Orthorhombic HfSnPb from first principles

HfSnPb was derived from HfGe2 (Cmcm) by replacing Ge by Sn, then making a 1 + 1 superlattice of Sn and Pb (001) planes.

Method
Structure relaxed by r2SCAN in the program VASP. Also run on that structure: LDA (GPAW). Relaxed separately: PBEsol (Quantum ESPRESSO) and the machine-learned potential PET-MAD-S 1.6.

Computing times, on virtual CPUs of a shared Intel Xeon server
Method | k-points | One run
r2SCAN (VASP) | 8×8×8 | not given
r2SCAN (GPAW) | 8×8×8 | 6.7 min on 8 CPUs
PBEsol (Quantum ESPRESSO) | 8×8×8 | not given
LDA (GPAW) | 8×8×8 | 7.7 min on 2 CPUs
rMS-RPBEl (VASP) | 8×8×8 | not given
LAK (VASP) | 8×8×8 | not given
PET-MAD-S 1.6 | n/a | under 1 s on 1 CPU
One run is the wall time to compute the 6-atom cell from scratch, at fixed geometry with those k-points, plus any analysis of its bands, orbitals and charges, which differs between methods.

The density of states is a broadened average over interpolated bands, and can be 20% or more from the value at the Fermi level itself.

Properties
Property | r2SCAN | PBEsol | PET-MAD-S 1.6 | LDA
Formation energy (eV/atom) | −0.037 | −0.105 | −0.039 | n/a
Volume per atom (Å³) | 23.85 | 23.25 | 23.87 | n/a
Bulk modulus (GPa) | n/a | n/a | 79 | n/a
Density of states within 0.4 eV of E_F (states/eV per atom) | 0.38 | 0.42 | n/a | 0.43

It has no band gap in r2SCAN.

Stability
At 0 K, PET-MAD-S 1.6 finds it unstable, with imaginary vibration in a supercell of 24 atoms (down to 27i cm⁻¹).

Structure
The crystal is orthorhombic (Amm2). Its primitive cell in JSON:
{"lattice_angstrom": [[-1.086, 4.0669, 0.0], [0.0, 0.0, 4.2929], [8.1933, 0.0095, 0.0]], "species": ["Pb", "Pb", "Sn", "Sn", "Hf", "Hf"], "fractional": [[0.4308, 0.25, 0.8617], [0.75, 0.25, 0.5001], [0.5686, 0.75, 0.1372], [0.2494, 0.75, 0.4987], [0.1016, 0.25, 0.2031], [0.8996, 0.75, 0.7992]]}